Relaxed structures: AgAuClI

In AgAuClI, every Ag atom was replaced by Na, Cu or In. Each began in the structure of AgAuClI, and the atoms and the lattice relaxed within its symmetry.

NaAuClI (Pmm2), held on the lattice of AgAuClI, relaxed in PBE+D3(BJ) (VASP):
{"group": "Pmm2", "cell": {"a": 4.021, "b": 4.384, "c": 5.8}, "sites": [["Au", "1d", 0.5, 0.5, 0.0589], ["Cl", "1b", 0, 0.5, 0.7053], ["I", "1c", 0.5, 0, 0.319], ["Na", "1a", 0, 0, 0.9167]]}
